In2AlBO6 (R32)

This crystal was built from InBO3 (R-3c) by replacing 50% of the B by Al in an ordered pattern.

VASP relaxed the cell in PBE, with PBE PAW potentials (B, O, Al, In_d), a 520 eV cutoff, Gaussian smearing of 0.02 eV. That geometry also served for G0W0@PBE (VASP) and the hybrid HSE06@PBE (GPAW). A copy was also relaxed with the machine-learned potential MACE-MPA-0.

Computing times, on virtual CPUs of a shared server
Method | k-points | One run
PBE (VASP) | 6×6×6 | not given
revTPSS (VASP) | 6×6×6 | not given
HSE06@PBE (GPAW) | 4×4×4 | 5.2 min on 4 CPUs
G0W0@PBE (VASP) | 3×3×3 | not given
MACE-MPA-0 | n/a | under 1 s on 1 CPU
One run is the wall time to compute the 10-atom cell from scratch, at fixed geometry with those k-points, plus any analysis of its bands, orbitals and charges, which differs between methods.

A machine-learned potential finds that this structure, once disturbed, distorts and gains at least 40 meV per atom. The G0W0@PBE gap is rough, as its k-mesh is coarse.

Property | Method and value
Band gap (eV) | PBE gives 2.08, G0W0@PBE gives 3.79, HSE06@PBE gives 3.73
Formation energy (eV/atom) | PBE gives −1.992, MACE-MPA-0 gives −2.140
Volume per atom (Å³) | PBE gives 11.74, MACE-MPA-0 gives 11.71
Mean static permittivity | PBE gives 20.3
Bulk modulus (GPa) | PBE gives 136, MACE-MPA-0 gives 139
Harmonic-mean electron mass (m_e) | PBE gives 0.322
Mean electronic permittivity | PBE gives 3.92
Shear modulus (GPa) | PBE gives 52, MACE-MPA-0 gives 53
Debye temperature from elasticity (K) | PBE gives 467, MACE-MPA-0 gives 471

In PBE the gap is indirect; the valence edge is mainly O p; the conduction edge is mainly In s and O s.

At 0 K, PBE finds no imaginary vibration at the zone centre.

Trigonal, R32 (No. 155, hexagonal axes), with a = 5.115 Å, c = 15.547 Å
Al 3a (0, 0, 0)
B 3b (0, 0, 1/2)
O 9e (0, 0.7244, 1/2), 9d (0, 0.3318, 0)
In 6c (0, 0, 0.2489)

Al has 3 O at 1.70 Å; In has 6 O at 2.16 to 2.27 Å; B has 3 O at 1.41 Å.